Relaxed structures: Ti2TaAlC2

In Ti2TaAlC2, one C atom in 16 (next to 3 Ta and 3 Ti) was replaced by N, Si or P. All runs used one cell of 48 atoms, in which the atoms and the lattice relaxed.

Ti2TaAlC2 (P-3m1), relaxed in PBEsol (our DFT code):
{"group": "P-3m1", "cell": {"a": 3.061, "c": 18.612}, "sites": [["Al", "2c", 0, 0, 0.2529], ["C", "2d", "1/3", "2/3", 0.5686], ["C", "2d", "1/3", "2/3", 0.9319], ["Ta", "2d", "1/3", "2/3", 0.132], ["Ti", "1a", 0, 0, 0], ["Ti", "1b", 0, 0, 0.5], ["Ti", "2d", "1/3", "2/3", 0.3741]]}

Ti2TaAlC2 (P-3m1), relaxed in SOGGA11 (VASP):
{"group": "P-3m1", "cell": {"a": 3.123, "c": 18.903}, "sites": [["Al", "2c", 0, 0, 0.252], ["C", "2d", "1/3", "2/3", 0.0693], ["C", "2d", "1/3", "2/3", 0.431], ["Ta", "2d", "1/3", "2/3", 0.8685], ["Ti", "1a", 0, 0, 0], ["Ti", "1b", 0, 0, 0.5], ["Ti", "2d", "1/3", "2/3", 0.6258]]}

Ti2TaAlC2 (P-3m1), relaxed in r2SCAN+SOC (our DFT code):
{"group": "P-3m1", "cell": {"a": 3.077, "c": 18.728}, "sites": [["Al", "2c", 0, 0, 0.2523], ["C", "2d", "1/3", "2/3", 0.5689], ["C", "2d", "1/3", "2/3", 0.9316], ["Ta", "2d", "1/3", "2/3", 0.1322], ["Ti", "1a", 0, 0, 0], ["Ti", "1b", 0, 0, 0.5], ["Ti", "2d", "1/3", "2/3", 0.3736]]}

Ti2TaAlC2 (P-3m1), relaxed in HSE06 (our DFT code):
{"group": "P-3m1", "cell": {"a": 3.066, "c": 18.677}, "sites": [["Al", "2c", 0, 0, 0.2525], ["C", "2d", "1/3", "2/3", 0.5687], ["C", "2d", "1/3", "2/3", 0.9321], ["Ta", "2d", "1/3", "2/3", 0.1321], ["Ti", "1a", 0, 0, 0], ["Ti", "1b", 0, 0, 0.5], ["Ti", "2d", "1/3", "2/3", 0.3742]]}

N substituting for C (next to 3 Ta and 3 Ti) in Ti2TaAlC2 (P-3m1), 1 in 16, relaxed in r2SCAN (our DFT code):
{"group": "P3m1", "cell": {"a": 6.136, "c": 18.773}, "sites": [["Al", "1c", "2/3", "1/3", 0.2526], ["Al", "1c", "2/3", "1/3", 0.7476], ["Al", "3d", 0.1658, 0.3316, 0.7474], ["Al", "3d", 0.1671, 0.3341, 0.2525], ["C", "1a", 0, 0, 0.5687], ["C", "1b", "1/3", "2/3", 0.0677], ["C", "1b", "1/3", "2/3", 0.4313], ["C", "3d", 0.0001, 0.5, 0.5688], ["C", "3d", 0.0008, 0.5004, 0.9319], ["C", "3d", 0.3321, 0.1661, 0.068], ["C", "3d", 0.3333, 0.1667, 0.4313], ["N", "1a", 0, 0, 0.933], ["Ta", "1a", 0, 0, 0.1327], ["Ta", "1b", "1/3", "2/3", 0.867], ["Ta", "3d", 0.3332, 0.1666, 0.8673], ["Ta", "3d", 0.5001, 0.0002, 0.1324], ["Ti", "1a", 0, 0, 0.3737], ["Ti", "1b", "1/3", "2/3", 0.6265], ["Ti", "1c", "2/3", "1/3", 0.0001], ["Ti", "1c", "2/3", "1/3", 0.5001], ["Ti", "3d", 0, 0.5, 0.3738], ["Ti", "3d", 0.1667, 0.3334, 0.5001], ["Ti", "3d", 0.1669, 0.3339, 0], ["Ti", "3d", 0.3333, 0.1666, 0.6263]]}

N substituting for C (next to 3 Ta and 3 Ti) in Ti2TaAlC2 (P-3m1), 1 in 16, relaxed in PBEsol (our DFT code):
{"group": "P3m1", "cell": {"a": 6.108, "c": 18.642}, "sites": [["Al", "1c", "2/3", "1/3", 0.2531], ["Al", "1c", "2/3", "1/3", 0.7472], ["Al", "3d", 0.166, 0.332, 0.7469], ["Al", "3d", 0.167, 0.334, 0.253], ["C", "1a", 0, 0, 0.5684], ["C", "1b", "1/3", "2/3", 0.0676], ["C", "1b", "1/3", "2/3", 0.4316], ["C", "3d", 0.0001, 0.5, 0.5685], ["C", "3d", 0.0006, 0.5003, 0.9321], ["C", "3d", 0.3323, 0.1661, 0.0677], ["C", "3d", 0.3333, 0.1667, 0.4316], ["N", "1a", 0, 0, 0.933], ["Ta", "1a", 0, 0, 0.1324], ["Ta", "1b", "1/3", "2/3", 0.8674], ["Ta", "3d", 0.3329, 0.1665, 0.8677], ["Ta", "3d", 0.5001, 0.0001, 0.132], ["Ti", "1a", 0, 0, 0.3741], ["Ti", "1b", "1/3", "2/3", 0.6261], ["Ti", "1c", "2/3", "1/3", 0.0001], ["Ti", "1c", "2/3", "1/3", 0.5001], ["Ti", "3d", 0, 0.5, 0.3742], ["Ti", "3d", 0.1666, 0.3332, 0.9998], ["Ti", "3d", 0.1667, 0.3334, 0.5001], ["Ti", "3d", 0.3333, 0.1667, 0.626]]}

N substituting for C (next to 3 Ta and 3 Ti) in Ti2TaAlC2 (P-3m1), 1 in 16, relaxed in SOGGA11 (VASP):
{"group": "P3m1", "cell": {"a": 6.227, "c": 18.925}, "sites": [["Al", "1c", "2/3", "1/3", 0.2521], ["Al", "1c", "2/3", "1/3", 0.7484], ["Al", "3d", 0.1658, 0.3316, 0.748], ["Al", "3d", 0.1672, 0.3343, 0.252], ["C", "1a", 0, 0, 0.569], ["C", "1b", "1/3", "2/3", 0.0688], ["C", "1b", "1/3", "2/3", 0.4311], ["C", "3d", 0.0001, 0.5, 0.569], ["C", "3d", 0.0005, 0.5003, 0.9309], ["C", "3d", 0.3323, 0.1662, 0.0688], ["C", "3d", 0.3333, 0.1667, 0.4311], ["N", "1a", 0, 0, 0.9318], ["Ta", "1a", 0, 0, 0.1318], ["Ta", "1b", "1/3", "2/3", 0.8681], ["Ta", "3d", 0.3319, 0.166, 0.8685], ["Ta", "3d", 0.5, 0, 0.1312], ["Ti", "1a", 0, 0, 0.3742], ["Ti", "1b", "1/3", "2/3", 0.6262], ["Ti", "1c", "2/3", "1/3", 0], ["Ti", "1c", "2/3", "1/3", 0.5001], ["Ti", "3d", 0, 0.5, 0.3743], ["Ti", "3d", 0.1661, 0.3322, 0.9996], ["Ti", "3d", 0.1667, 0.3334, 0.5001], ["Ti", "3d", 0.3333, 0.1667, 0.626]]}

N substituting for C (next to 3 Ta and 3 Ti) in Ti2TaAlC2 (P-3m1), 1 in 16, relaxed in r2SCAN+SOC (our DFT code):
{"group": "P3m1", "cell": {"a": 6.135, "c": 18.767}, "sites": [["Al", "1c", "2/3", "1/3", 0.2525], ["Al", "1c", "2/3", "1/3", 0.7477], ["Al", "3d", 0.1659, 0.3317, 0.7475], ["Al", "3d", 0.1671, 0.3342, 0.2525], ["C", "1a", 0, 0, 0.5687], ["C", "1b", "1/3", "2/3", 0.0677], ["C", "1b", "1/3", "2/3", 0.4313], ["C", "3d", 0.0001, 0.5, 0.5688], ["C", "3d", 0.0008, 0.5004, 0.9318], ["C", "3d", 0.3321, 0.1661, 0.068], ["C", "3d", 0.3333, 0.1667, 0.4312], ["N", "1a", 0, 0, 0.933], ["Ta", "1a", 0, 0, 0.1327], ["Ta", "1b", "1/3", "2/3", 0.8671], ["Ta", "3d", 0.3332, 0.1666, 0.8673], ["Ta", "3d", 0.5001, 0.0002, 0.1323], ["Ti", "1a", 0, 0, 0.3736], ["Ti", "1b", "1/3", "2/3", 0.6266], ["Ti", "1c", "2/3", "1/3", 0.0001], ["Ti", "1c", "2/3", "1/3", 0.5001], ["Ti", "3d", 0, 0.5, 0.3737], ["Ti", "3d", 0.1667, 0.3333, 0.5001], ["Ti", "3d", 0.1669, 0.3339, 0], ["Ti", "3d", 0.3333, 0.1666, 0.6264]]}

N substituting for C (next to 3 Ta and 3 Ti) in Ti2TaAlC2 (P-3m1), 1 in 16, relaxed in HSE06 (our DFT code):
{"group": "P3m1", "cell": {"a": 6.112, "c": 18.715}, "sites": [["Al", "1c", "2/3", "1/3", 0.2527], ["Al", "1c", "2/3", "1/3", 0.7475], ["Al", "3d", 0.1657, 0.3315, 0.7473], ["Al", "3d", 0.1671, 0.3343, 0.2526], ["C", "1a", 0, 0, 0.5685], ["C", "1b", "1/3", "2/3", 0.067], ["C", "1b", "1/3", "2/3", 0.4314], ["C", "3d", 0.0001, 0.5, 0.5686], ["C", "3d", 0.0011, 0.5005, 0.9323], ["C", "3d", 0.332, 0.166, 0.0675], ["C", "3d", 0.3333, 0.1667, 0.4314], ["N", "1a", 0, 0, 0.9336], ["Ta", "1a", 0, 0, 0.1327], ["Ta", "1b", "1/3", "2/3", 0.867], ["Ta", "3d", 0.3331, 0.1666, 0.8674], ["Ta", "3d", 0.5001, 0.0002, 0.1323], ["Ti", "1a", 0, 0, 0.3742], ["Ti", "1b", "1/3", "2/3", 0.626], ["Ti", "1c", "2/3", "1/3", 0.0001], ["Ti", "1c", "2/3", "1/3", 0.5001], ["Ti", "3d", 0, 0.5, 0.3743], ["Ti", "3d", 0.1667, 0.3334, 0.5001], ["Ti", "3d", 0.167, 0.334, 0], ["Ti", "3d", 0.3333, 0.1666, 0.6258]]}

Si substituting for C (next to 3 Ta and 3 Ti) in Ti2TaAlC2 (P-3m1), 1 in 16, relaxed in r2SCAN (our DFT code):
{"group": "P3m1", "cell": {"a": 6.207, "c": 18.814}, "sites": [["Al", "1c", "2/3", "1/3", 0.2541], ["Al", "1c", "2/3", "1/3", 0.7423], ["Al", "3d", 0.1653, 0.3306, 0.2536], ["Al", "3d", 0.1699, 0.3398, 0.7457], ["C", "1a", 0, 0, 0.5677], ["C", "1b", "1/3", "2/3", 0.0728], ["C", "1b", "1/3", "2/3", 0.4307], ["C", "3d", 0.0006, 0.5003, 0.9314], ["C", "3d", 0.3335, 0.1667, 0.4308], ["C", "3d", 0.3362, 0.1681, 0.071], ["C", "3d", 0.5002, 0.0003, 0.5676], ["Si", "1a", 0, 0, 0.9337], ["Ta", "1a", 0, 0, 0.1329], ["Ta", "1b", "1/3", "2/3", 0.8687], ["Ta", "3d", 0.3546, 0.1773, 0.8623], ["Ta", "3d", 0.5014, 0.0028, 0.1351], ["Ti", "1a", 0, 0, 0.3742], ["Ti", "1b", "1/3", "2/3", 0.624], ["Ti", "1c", "2/3", "1/3", 0.0005], ["Ti", "1c", "2/3", "1/3", 0.4992], ["Ti", "3d", 0.1666, 0.3333, 0.4991], ["Ti", "3d", 0.1766, 0.3532, 0.0047], ["Ti", "3d", 0.333, 0.1665, 0.6244], ["Ti", "3d", 0.5001, 0.0001, 0.3739]]}

Si substituting for C (next to 3 Ta and 3 Ti) in Ti2TaAlC2 (P-3m1), 1 in 16, relaxed in PBEsol (our DFT code):
{"group": "P3m1", "cell": {"a": 6.174, "c": 18.69}, "sites": [["Al", "1c", "2/3", "1/3", 0.2547], ["Al", "1c", "2/3", "1/3", 0.7417], ["Al", "3d", 0.1654, 0.3309, 0.2541], ["Al", "3d", 0.1694, 0.3387, 0.7452], ["C", "1a", 0, 0, 0.5672], ["C", "1b", "1/3", "2/3", 0.0729], ["C", "1b", "1/3", "2/3", 0.4309], ["C", "3d", 0.0004, 0.5002, 0.9317], ["C", "3d", 0.3335, 0.1667, 0.4311], ["C", "3d", 0.3359, 0.1679, 0.0705], ["C", "3d", 0.5001, 0.0003, 0.5673], ["Si", "1a", 0, 0, 0.9346], ["Ta", "1a", 0, 0, 0.1326], ["Ta", "1b", "1/3", "2/3", 0.8688], ["Ta", "3d", 0.3547, 0.1774, 0.8623], ["Ta", "3d", 0.5016, 0.0031, 0.1351], ["Ti", "1a", 0, 0, 0.3746], ["Ti", "1b", "1/3", "2/3", 0.6235], ["Ti", "1c", "2/3", "1/3", 0.0004], ["Ti", "1c", "2/3", "1/3", 0.4992], ["Ti", "3d", 0.1666, 0.3333, 0.4991], ["Ti", "3d", 0.1772, 0.3545, 0.005], ["Ti", "3d", 0.3329, 0.1664, 0.6239], ["Ti", "3d", 0.5, 0.0001, 0.3744]]}

Si substituting for C (next to 3 Ta and 3 Ti) in Ti2TaAlC2 (P-3m1), 1 in 16, relaxed in SOGGA11 (VASP):
{"group": "P3m1", "cell": {"a": 6.301, "c": 18.985}, "sites": [["Al", "1c", "2/3", "1/3", 0.2538], ["Al", "1c", "2/3", "1/3", 0.7425], ["Al", "3d", 0.1651, 0.3302, 0.2533], ["Al", "3d", 0.1704, 0.3407, 0.7459], ["C", "1a", 0, 0, 0.5679], ["C", "1b", "1/3", "2/3", 0.0736], ["C", "1b", "1/3", "2/3", 0.4304], ["C", "3d", 0.0009, 0.5005, 0.9305], ["C", "3d", 0.3335, 0.1667, 0.4306], ["C", "3d", 0.3361, 0.1681, 0.0721], ["C", "3d", 0.5002, 0.0003, 0.5677], ["Si", "1a", 0, 0, 0.9326], ["Ta", "1a", 0, 0, 0.1321], ["Ta", "1b", "1/3", "2/3", 0.8695], ["Ta", "3d", 0.3569, 0.1785, 0.8629], ["Ta", "3d", 0.5013, 0.0027, 0.1345], ["Ti", "1a", 0, 0, 0.3748], ["Ti", "1b", "1/3", "2/3", 0.6234], ["Ti", "1c", "2/3", "1/3", 0.0008], ["Ti", "1c", "2/3", "1/3", 0.4992], ["Ti", "3d", 0.1666, 0.3332, 0.4991], ["Ti", "3d", 0.1766, 0.3533, 0.0047], ["Ti", "3d", 0.3332, 0.1666, 0.6238], ["Ti", "3d", 0.5001, 0.0002, 0.3745]]}

Si substituting for C (next to 3 Ta and 3 Ti) in Ti2TaAlC2 (P-3m1), 1 in 16, relaxed in r2SCAN+SOC (our DFT code):
{"group": "P3m1", "cell": {"a": 6.207, "c": 18.807}, "sites": [["Al", "1c", "2/3", "1/3", 0.254], ["Al", "1c", "2/3", "1/3", 0.7424], ["Al", "3d", 0.1654, 0.3307, 0.2535], ["Al", "3d", 0.1699, 0.3398, 0.7458], ["C", "1a", 0, 0, 0.5677], ["C", "1b", "1/3", "2/3", 0.0728], ["C", "1b", "1/3", "2/3", 0.4307], ["C", "3d", 0.0005, 0.5003, 0.9314], ["C", "3d", 0.3335, 0.1667, 0.4308], ["C", "3d", 0.3361, 0.1681, 0.071], ["C", "3d", 0.5002, 0.0003, 0.5676], ["Si", "1a", 0, 0, 0.9337], ["Ta", "1a", 0, 0, 0.1329], ["Ta", "1b", "1/3", "2/3", 0.8688], ["Ta", "3d", 0.3547, 0.1773, 0.8623], ["Ta", "3d", 0.5014, 0.0028, 0.1351], ["Ti", "1a", 0, 0, 0.3742], ["Ti", "1b", "1/3", "2/3", 0.624], ["Ti", "1c", "2/3", "1/3", 0.0006], ["Ti", "1c", "2/3", "1/3", 0.4992], ["Ti", "3d", 0.1666, 0.3333, 0.4991], ["Ti", "3d", 0.1765, 0.353, 0.0047], ["Ti", "3d", 0.333, 0.1665, 0.6245], ["Ti", "3d", 0.5001, 0.0001, 0.3739]]}

Si substituting for C (next to 3 Ta and 3 Ti) in Ti2TaAlC2 (P-3m1), 1 in 16, relaxed in HSE06 (our DFT code):
{"group": "P3m1", "cell": {"a": 6.184, "c": 18.753}, "sites": [["Al", "1c", "2/3", "1/3", 0.2542], ["Al", "1c", "2/3", "1/3", 0.7423], ["Al", "3d", 0.1654, 0.3308, 0.2537], ["Al", "3d", 0.1695, 0.3389, 0.7456], ["C", "1a", 0, 0, 0.5675], ["C", "1b", "1/3", "2/3", 0.0722], ["C", "1b", "1/3", "2/3", 0.4308], ["C", "3d", 0.0006, 0.5003, 0.9319], ["C", "3d", 0.3335, 0.1667, 0.431], ["C", "3d", 0.3362, 0.1681, 0.0705], ["C", "3d", 0.5002, 0.0003, 0.5674], ["Si", "1a", 0, 0, 0.9343], ["Ta", "1a", 0, 0, 0.1327], ["Ta", "1b", "1/3", "2/3", 0.8687], ["Ta", "3d", 0.3543, 0.1771, 0.8625], ["Ta", "3d", 0.5014, 0.0028, 0.135], ["Ti", "1a", 0, 0, 0.3746], ["Ti", "1b", "1/3", "2/3", 0.6236], ["Ti", "1c", "2/3", "1/3", 0.0005], ["Ti", "1c", "2/3", "1/3", 0.4992], ["Ti", "3d", 0.1666, 0.3333, 0.4991], ["Ti", "3d", 0.177, 0.3541, 0.0047], ["Ti", "3d", 0.333, 0.1665, 0.6239], ["Ti", "3d", 0.5001, 0.0002, 0.3744]]}

P substituting for C (next to 3 Ta and 3 Ti) in Ti2TaAlC2 (P-3m1), 1 in 16, relaxed in r2SCAN (our DFT code):
{"group": "P3m1", "cell": {"a": 6.19, "c": 18.853}, "sites": [["Al", "1c", "2/3", "1/3", 0.2542], ["Al", "1c", "2/3", "1/3", 0.7422], ["Al", "3d", 0.1657, 0.3314, 0.2536], ["Al", "3d", 0.1695, 0.339, 0.7455], ["C", "1a", 0, 0, 0.5675], ["C", "1b", "1/3", "2/3", 0.0726], ["C", "1b", "1/3", "2/3", 0.4308], ["C", "3d", 0.0015, 0.5007, 0.9319], ["C", "3d", 0.3334, 0.1667, 0.4309], ["C", "3d", 0.3356, 0.1678, 0.0707], ["C", "3d", 0.5001, 0.0002, 0.5674], ["P", "1a", 0, 0, 0.9326], ["Ta", "1a", 0, 0, 0.1337], ["Ta", "1b", "1/3", "2/3", 0.8684], ["Ta", "3d", 0.3539, 0.1769, 0.8622], ["Ta", "3d", 0.5013, 0.0027, 0.1353], ["Ti", "1a", 0, 0, 0.3743], ["Ti", "1b", "1/3", "2/3", 0.6241], ["Ti", "1c", "2/3", "1/3", 0.001], ["Ti", "1c", "2/3", "1/3", 0.4993], ["Ti", "3d", 0.1666, 0.3333, 0.4992], ["Ti", "3d", 0.1748, 0.3497, 0.0046], ["Ti", "3d", 0.333, 0.1665, 0.6244], ["Ti", "3d", 0.5001, 0.0001, 0.3741]]}

P substituting for C (next to 3 Ta and 3 Ti) in Ti2TaAlC2 (P-3m1), 1 in 16, relaxed in PBEsol (our DFT code):
{"group": "P3m1", "cell": {"a": 6.158, "c": 18.723}, "sites": [["Al", "1c", "2/3", "1/3", 0.2547], ["Al", "1c", "2/3", "1/3", 0.7416], ["Al", "3d", 0.1657, 0.3315, 0.2542], ["Al", "3d", 0.169, 0.338, 0.745], ["C", "1a", 0, 0, 0.5671], ["C", "1b", "1/3", "2/3", 0.0727], ["C", "1b", "1/3", "2/3", 0.4311], ["C", "3d", 0.0011, 0.5005, 0.9322], ["C", "3d", 0.3334, 0.1667, 0.4312], ["C", "3d", 0.3355, 0.1677, 0.0703], ["C", "3d", 0.5001, 0.0002, 0.5672], ["P", "1a", 0, 0, 0.9333], ["Ta", "1a", 0, 0, 0.1333], ["Ta", "1b", "1/3", "2/3", 0.8686], ["Ta", "3d", 0.3537, 0.1769, 0.8625], ["Ta", "3d", 0.5014, 0.0028, 0.135], ["Ti", "1a", 0, 0, 0.3747], ["Ti", "1b", "1/3", "2/3", 0.6236], ["Ti", "1c", "2/3", "1/3", 0.0009], ["Ti", "1c", "2/3", "1/3", 0.4992], ["Ti", "3d", 0.1667, 0.3333, 0.4992], ["Ti", "3d", 0.1752, 0.3504, 0.0046], ["Ti", "3d", 0.3329, 0.1664, 0.6239], ["Ti", "3d", 0.5001, 0.0001, 0.3745]]}

P substituting for C (next to 3 Ta and 3 Ti) in Ti2TaAlC2 (P-3m1), 1 in 16, relaxed in SOGGA11 (VASP):
{"group": "P3m1", "cell": {"a": 6.283, "c": 19.021}, "sites": [["Al", "1c", "2/3", "1/3", 0.2538], ["Al", "1c", "2/3", "1/3", 0.7424], ["Al", "3d", 0.1655, 0.331, 0.2534], ["Al", "3d", 0.1698, 0.3397, 0.7458], ["C", "1a", 0, 0, 0.5677], ["C", "1b", "1/3", "2/3", 0.0734], ["C", "1b", "1/3", "2/3", 0.4305], ["C", "3d", 0.0017, 0.5009, 0.9311], ["C", "3d", 0.3334, 0.1667, 0.4307], ["C", "3d", 0.3356, 0.1678, 0.0718], ["C", "3d", 0.5001, 0.0002, 0.5676], ["P", "1a", 0, 0, 0.9318], ["Ta", "1a", 0, 0, 0.1328], ["Ta", "1b", "1/3", "2/3", 0.8694], ["Ta", "3d", 0.3564, 0.1782, 0.8629], ["Ta", "3d", 0.5013, 0.0025, 0.1346], ["Ti", "1a", 0, 0, 0.3748], ["Ti", "1b", "1/3", "2/3", 0.6235], ["Ti", "1c", "2/3", "1/3", 0.0012], ["Ti", "1c", "2/3", "1/3", 0.4992], ["Ti", "3d", 0.1666, 0.3333, 0.4991], ["Ti", "3d", 0.175, 0.35, 0.0045], ["Ti", "3d", 0.3332, 0.1666, 0.6238], ["Ti", "3d", 0.5001, 0.0002, 0.3746]]}

P substituting for C (next to 3 Ta and 3 Ti) in Ti2TaAlC2 (P-3m1), 1 in 16, relaxed in r2SCAN+SOC (our DFT code):
{"group": "P3m1", "cell": {"a": 6.189, "c": 18.848}, "sites": [["Al", "1c", "2/3", "1/3", 0.2541], ["Al", "1c", "2/3", "1/3", 0.7422], ["Al", "3d", 0.1657, 0.3315, 0.2536], ["Al", "3d", 0.1695, 0.3391, 0.7456], ["C", "1a", 0, 0, 0.5675], ["C", "1b", "1/3", "2/3", 0.0726], ["C", "1b", "1/3", "2/3", 0.4308], ["C", "3d", 0.0014, 0.5007, 0.9319], ["C", "3d", 0.3334, 0.1667, 0.4309], ["C", "3d", 0.3355, 0.1678, 0.0707], ["C", "3d", 0.5001, 0.0002, 0.5675], ["P", "1a", 0, 0, 0.9325], ["Ta", "1a", 0, 0, 0.1338], ["Ta", "1b", "1/3", "2/3", 0.8685], ["Ta", "3d", 0.3539, 0.177, 0.8622], ["Ta", "3d", 0.5013, 0.0026, 0.1353], ["Ti", "1a", 0, 0, 0.3742], ["Ti", "1b", "1/3", "2/3", 0.6241], ["Ti", "1c", "2/3", "1/3", 0.001], ["Ti", "1c", "2/3", "1/3", 0.4993], ["Ti", "3d", 0.1666, 0.3333, 0.4992], ["Ti", "3d", 0.1747, 0.3495, 0.0046], ["Ti", "3d", 0.333, 0.1665, 0.6244], ["Ti", "3d", 0.5001, 0.0001, 0.374]]}

P substituting for C (next to 3 Ta and 3 Ti) in Ti2TaAlC2 (P-3m1), 1 in 16, relaxed in HSE06 (our DFT code):
{"group": "P3m1", "cell": {"a": 6.164, "c": 18.8}, "sites": [["Al", "1c", "2/3", "1/3", 0.2543], ["Al", "1c", "2/3", "1/3", 0.7421], ["Al", "3d", 0.1657, 0.3315, 0.2537], ["Al", "3d", 0.1694, 0.3387, 0.7454], ["C", "1a", 0, 0, 0.5673], ["C", "1b", "1/3", "2/3", 0.0721], ["C", "1b", "1/3", "2/3", 0.4309], ["C", "3d", 0.0016, 0.5008, 0.9325], ["C", "3d", 0.3334, 0.1667, 0.431], ["C", "3d", 0.3359, 0.1679, 0.07], ["C", "3d", 0.5001, 0.0003, 0.5673], ["P", "1a", 0, 0, 0.9329], ["Ta", "1a", 0, 0, 0.1337], ["Ta", "1b", "1/3", "2/3", 0.8686], ["Ta", "3d", 0.3539, 0.1769, 0.8621], ["Ta", "3d", 0.5014, 0.0028, 0.1354], ["Ti", "1a", 0, 0, 0.3747], ["Ti", "1b", "1/3", "2/3", 0.6236], ["Ti", "1c", "2/3", "1/3", 0.0011], ["Ti", "1c", "2/3", "1/3", 0.4993], ["Ti", "3d", 0.1666, 0.3333, 0.4992], ["Ti", "3d", 0.175, 0.35, 0.0047], ["Ti", "3d", 0.3329, 0.1665, 0.6239], ["Ti", "3d", 0.5001, 0.0002, 0.3746]]}
